Crystal record: CaCu4Zn4 (I4/m)

The starting structure is a calculated one from the Alexandria database (agm003592904).

Method
Structure relaxed by r2SCAN in our DFT code. Relaxed separately: PBEsol (our DFT code) and the machine-learned potential PET-MAD-S 1.6.

Computing times, on virtual CPUs of a shared AMD EPYC server
Method | k-points | One run
r2SCAN (our DFT code) | 8×8×8 | 91 s on 1 CPU
r2SCAN (VASP) | 8×8×8 | not given
PBEsol (our DFT code) | 8×8×8 | 60 s on 1 CPU
rMS-RPBEl (VASP) | 8×8×8 | not given
r2SCAN (our DFT code, second run) | 8×8×8 | 46 s on 1 CPU
HSE06 (our DFT code) | 8×8×8 | 53 s on 12 CPUs
HSE03 (our DFT code) | 8×8×8 | 50 s on 12 CPUs
PET-MAD-S 1.6 | n/a | under 1 s on 1 CPU
One run is the wall time to compute the 9-atom cell from scratch, at fixed geometry with those k-points, plus any analysis of its bands, orbitals and charges, which differs between methods.

The density of states is a broadened average over interpolated bands, and can be 20% or more from the value at the Fermi level itself.

Structure
The crystal is tetragonal (I4/m). Its primitive cell in JSON:
{"lattice_angstrom": [[-4.1322, 4.1322, 2.1407], [4.1322, -4.1322, 2.1407], [4.1322, 4.1322, -2.1407]], "species": ["Ca", "Cu", "Cu", "Cu", "Cu", "Zn", "Zn", "Zn", "Zn"], "fractional": [[0.0, 0.0, 0.0], [0.0959, 0.3956, 0.4915], [0.9041, 0.6044, 0.5085], [0.6044, 0.0959, 0.7004], [0.3956, 0.9041, 0.2996], [0.2202, 0.6688, 0.889], [0.7798, 0.3312, 0.111], [0.3312, 0.2202, 0.5514], [0.6688, 0.7798, 0.4486]]}

Properties
Formation energy (eV/atom): r2SCAN gives −0.105, PBEsol gives −0.081, PET-MAD-S 1.6 gives −0.121
Volume per atom (Å³): r2SCAN gives 16.25, PBEsol gives 15.95, PET-MAD-S 1.6 gives 16.13
Density of states at E_F (states/eV per atom): r2SCAN gives 0.35, PBEsol gives 0.37
Highest phonon at Γ (cm⁻¹): PBEsol gives 286, PET-MAD-S 1.6 gives 281

It has no band gap in r2SCAN. It has none in HSE06 or HSE03 either.

Stability
At 0 K, PBEsol finds it unstable against strain.